Relaxed structures: Sn3Si

Hydrostatic pressure was applied to Sn3Si. The atoms and the lattice relaxed at each pressure.

Sn3Si (Imm2), relaxed in r2SCAN (VASP):
{"group": "Imm2", "cell": {"a": 4.434, "b": 14.571, "c": 7.683}, "sites": [["Si", "4d", 0, 0.416, 0.3388], ["Sn", "4d", 0, 0.0949, 0.3288], ["Sn", "4d", 0, 0.1441, 0.6816], ["Sn", "4d", 0, 0.3394, 0.6508]]}

Sn3Si (Imm2), relaxed in SOGGA (VASP):
{"group": "Imm2", "cell": {"a": 4.404, "b": 14.411, "c": 7.623}, "sites": [["Si", "4d", 0, 0.0841, 0.3408], ["Sn", "4d", 0, 0.1631, 0.6501], ["Sn", "4d", 0, 0.3587, 0.682], ["Sn", "4d", 0, 0.4046, 0.3272]]}

Sn3Si (Imm2), at 0.5 GPa, relaxed in r2SCAN (VASP):
{"group": "Imm2", "cell": {"a": 4.419, "b": 14.529, "c": 7.657}, "sites": [["Si", "4d", 0, 0.0839, 0.6611], ["Sn", "4d", 0, 0.1609, 0.3493], ["Sn", "4d", 0, 0.3561, 0.3183], ["Sn", "4d", 0, 0.4051, 0.6714]]}

Sn3Si (Imm2), at 0.5 GPa, relaxed in PBEsol (GPAW):
{"group": "Imm2", "cell": {"a": 4.399, "b": 14.41, "c": 7.618}, "sites": [["Si", "4d", 0, 0.4157, 0.3403], ["Sn", "4d", 0, 0.0952, 0.3276], ["Sn", "4d", 0, 0.1421, 0.6816], ["Sn", "4d", 0, 0.3375, 0.6505]]}

Sn3Si (Imm2), at 0.5 GPa, relaxed in SOGGA (VASP):
{"group": "Imm2", "cell": {"a": 4.389, "b": 14.369, "c": 7.597}, "sites": [["Si", "4d", 0, 0.0841, 0.3411], ["Sn", "4d", 0, 0.1635, 0.65], ["Sn", "4d", 0, 0.359, 0.682], ["Sn", "4d", 0, 0.4046, 0.3269]]}

Sn3Si (Imm2), at 0.5 GPa, relaxed in LDA (SIESTA):
{"group": "Imm2", "cell": {"a": 4.386, "b": 14.374, "c": 7.598}, "sites": [["Si", "4d", 0, 0.0844, 0.3393], ["Sn", "4d", 0, 0.1616, 0.6506], ["Sn", "4d", 0, 0.3567, 0.6816], ["Sn", "4d", 0, 0.4048, 0.3285]]}

Sn3Si (Imm2), at 1 GPa, relaxed in r2SCAN (VASP):
{"group": "Imm2", "cell": {"a": 4.405, "b": 14.486, "c": 7.633}, "sites": [["Si", "4d", 0, 0.0839, 0.661], ["Sn", "4d", 0, 0.1611, 0.3494], ["Sn", "4d", 0, 0.3562, 0.3182], ["Sn", "4d", 0, 0.405, 0.6714]]}

Sn3Si (Imm2), at 1 GPa, relaxed in PBEsol (GPAW):
{"group": "Imm2", "cell": {"a": 4.385, "b": 14.368, "c": 7.593}, "sites": [["Si", "4d", 0, 0.4158, 0.6595], ["Sn", "4d", 0, 0.0953, 0.6726], ["Sn", "4d", 0, 0.1419, 0.3183], ["Sn", "4d", 0, 0.3371, 0.3496]]}

Sn3Si (Imm2), at 1 GPa, relaxed in SOGGA (VASP):
{"group": "Imm2", "cell": {"a": 4.376, "b": 14.328, "c": 7.572}, "sites": [["Si", "4d", 0, 0.0841, 0.6586], ["Sn", "4d", 0, 0.164, 0.3501], ["Sn", "4d", 0, 0.3594, 0.3179], ["Sn", "4d", 0, 0.4046, 0.6734]]}

Sn3Si (Imm2), at 1 GPa, relaxed in LDA (SIESTA):
{"group": "Imm2", "cell": {"a": 4.373, "b": 14.335, "c": 7.574}, "sites": [["Si", "4d", 0, 0.4156, 0.6606], ["Sn", "4d", 0, 0.0952, 0.6717], ["Sn", "4d", 0, 0.1432, 0.3183], ["Sn", "4d", 0, 0.3381, 0.3495]]}

Sn3Si (Imm2), at 1.5 GPa, relaxed in r2SCAN (VASP):
{"group": "Imm2", "cell": {"a": 4.392, "b": 14.445, "c": 7.61}, "sites": [["Si", "4d", 0, 0.4161, 0.3391], ["Sn", "4d", 0, 0.095, 0.3285], ["Sn", "4d", 0, 0.1437, 0.6819], ["Sn", "4d", 0, 0.3387, 0.6504]]}

Sn3Si (Imm2), at 1.5 GPa, relaxed in PBEsol (GPAW):
{"group": "Imm2", "cell": {"a": 4.372, "b": 14.328, "c": 7.568}, "sites": [["Si", "4d", 0, 0.4158, 0.3408], ["Sn", "4d", 0, 0.0953, 0.3272], ["Sn", "4d", 0, 0.1416, 0.6817], ["Sn", "4d", 0, 0.3367, 0.6503]]}

Sn3Si (Imm2), at 1.5 GPa, relaxed in SOGGA (VASP):
{"group": "Imm2", "cell": {"a": 4.363, "b": 14.29, "c": 7.547}, "sites": [["Si", "4d", 0, 0.084, 0.6582], ["Sn", "4d", 0, 0.1645, 0.3502], ["Sn", "4d", 0, 0.3598, 0.3178], ["Sn", "4d", 0, 0.4045, 0.6737]]}

Sn3Si (Imm2), at 1.5 GPa, relaxed in LDA (SIESTA):
{"group": "Imm2", "cell": {"a": 4.361, "b": 14.296, "c": 7.551}, "sites": [["Si", "4d", 0, 0.0844, 0.3396], ["Sn", "4d", 0, 0.1621, 0.6504], ["Sn", "4d", 0, 0.357, 0.6818], ["Sn", "4d", 0, 0.4047, 0.3282]]}
